Relaxed structures: Cs3AuO

In Cs3AuO, a fraction x of the Au atoms was replaced by Ag. Every composition used one cell of 10 atoms with 2 of these sites, and the atoms and the lattice relaxed.

Cs3AuO (P63/mmc), relaxed in r2SCAN (VASP):
{"group": "P6_3/mmc", "cell": {"a": 7.864, "c": 7.095}, "sites": [["Au", "2d", "1/3", "2/3", 0.75], ["Cs", "6h", 0.16, 0.3201, 0.25], ["O", "2a", 0, 0, 0]]}

Cs3AuO (P63/mmc), relaxed in PBEsol (VASP):
{"group": "P6_3/mmc", "cell": {"a": 7.721, "c": 6.984}, "sites": [["Au", "2d", "1/3", "2/3", 0.75], ["Cs", "6h", 0.1609, 0.3219, 0.25], ["O", "2a", 0, 0, 0]]}

Cs3AuO (P63/mmc), relaxed in HSE06 (VASP):
{"group": "P6_3/mmc", "cell": {"a": 8.067, "c": 7.202}, "sites": [["Au", "2d", "1/3", "2/3", 0.75], ["Cs", "6h", 0.1551, 0.3101, 0.25], ["O", "2a", 0, 0, 0]]}

Cs3AuO (P63/mmc), relaxed in vdW-DF-cx (SIESTA):
{"group": "P6_3/mmc", "cell": {"a": 7.656, "c": 6.824}, "sites": [["Au", "2d", "1/3", "2/3", 0.75], ["Cs", "6h", 0.1632, 0.3264, 0.25], ["O", "2a", 0, 0, 0]]}

Cs6AgAuO2 (P-6m2), relaxed in r2SCAN (VASP):
{"group": "P-6m2", "cell": {"a": 7.964, "c": 7.143}, "sites": [["Ag", "1b", 0, 0, 0.5], ["Au", "1c", "1/3", "2/3", 0], ["Cs", "3j", 0.3508, 0.1754, 0], ["Cs", "3k", 0.5083, 0.0167, 0.5], ["O", "2i", "2/3", "1/3", 0.2504]]}

Cs6AgAuO2 (P-6m2), relaxed in PBEsol (VASP):
{"group": "P-6m2", "cell": {"a": 7.816, "c": 7.029}, "sites": [["Ag", "1b", 0, 0, 0.5], ["Au", "1c", "1/3", "2/3", 0], ["Cs", "3j", 0.3487, 0.1743, 0], ["Cs", "3k", 0.5073, 0.0147, 0.5], ["O", "2i", "2/3", "1/3", 0.2504]]}

Cs6AgAuO2 (P-6m2), relaxed in vdW-DF-cx (SIESTA):
{"group": "P-6m2", "cell": {"a": 7.741, "c": 6.884}, "sites": [["Ag", "1b", 0, 0, 0.5], ["Au", "1c", "1/3", "2/3", 0], ["Cs", "3j", 0.344, 0.172, 0], ["Cs", "3k", 0.5048, 0.0096, 0.5], ["O", "2i", "2/3", "1/3", 0.2504]]}

Cs3AgO (P63/mmc), relaxed in r2SCAN (VASP):
{"group": "P6_3/mmc", "cell": {"a": 8.091, "c": 7.193}, "sites": [["Ag", "2d", "1/3", "2/3", 0.75], ["Cs", "6h", 0.1558, 0.3116, 0.25], ["O", "2a", 0, 0, 0]]}

Cs3AgO (P63/mmc), relaxed in HSE06 (VASP):
{"group": "P6_3/mmc", "cell": {"a": 8.386, "c": 7.285}, "sites": [["Ag", "2d", "1/3", "2/3", 0.75], ["Cs", "6h", 0.1494, 0.2988, 0.25], ["O", "2a", 0, 0, 0]]}

Cs3AgO (P63/mmc), relaxed in vdW-DF-cx (SIESTA):
{"group": "P6_3/mmc", "cell": {"a": 7.83, "c": 6.929}, "sites": [["Ag", "2d", "1/3", "2/3", 0.75], ["Cs", "6h", 0.1599, 0.3198, 0.25], ["O", "2a", 0, 0, 0]]}
